Monoclinic In4AlBi3Sb2 from first principles

This crystal was built from In4GaSb5 (I-4; itself made from InSb by substitution) by replacing Ga by Al, then replacing 60% of the Sb by Bi in an ordered pattern.

Method
The geometry is from r2SCAN (our DFT code, 500 eV cutoff) under symmetry constraints. Values from PBEsol (our DFT code) and the machine-learned potential SevenNet-0 follow a separate relaxation.

Computing times, on virtual CPUs of a shared Intel Xeon server
Method | k-points | One run
r2SCAN (our DFT code) | 6×6×6 | 3.4 min on 6 CPUs
r2SCAN (VASP) | 6×6×6 | not given
PBEsol (our DFT code) | 6×6×6 | 3.2 min on 4 CPUs
SCAN+rVV10 (VASP) | 6×6×6 | not given
HSE06 (our DFT code) | 6×6×6 | 4 min on 16 CPUs
SevenNet-0 | n/a | under 1 s on 1 CPU
One run is the wall time to compute the 10-atom cell from scratch, at fixed geometry with those k-points, plus any analysis of its bands, orbitals and charges, which differs between methods.

Properties
Property | r2SCAN | PBEsol | SevenNet-0
Formation energy (eV/atom) | −0.137 | 0.007 | −0.034
Volume per atom (Å³) | 35.82 | 35.29 | 37.44
Bulk modulus (GPa) | n/a | n/a | 33

It has no band gap in r2SCAN. It has none in HSE06 either. r2SCAN+D3(BJ)-ATM in our DFT code has no result, as its electronic state failed the program's own checks.

Stability
At 0 K, SevenNet-0 finds no imaginary vibration in a supercell of 80 atoms.

Structure
The crystal is monoclinic (C2). Its primitive cell in POSCAR format:
In4AlBi3Sb2
1.0
-5.2177 5.2189 3.2988
5.2177 -5.2189 3.2988
5.2022 5.2034 -3.2988
Al In Sb Bi
1 4 2 3
Direct
0.7624 0.2624 0.5
0.5385 0.6466 0.6975
0.1447 0.4542 0.0997
0.3545 0.045 0.9003
0.9491 0.841 0.3025
0.1795 0.584 0.7895
0.7945 0.39 0.2105
0.4193 0.205 0.5973
0.9998 0.9998 0
0.6077 0.822 0.4027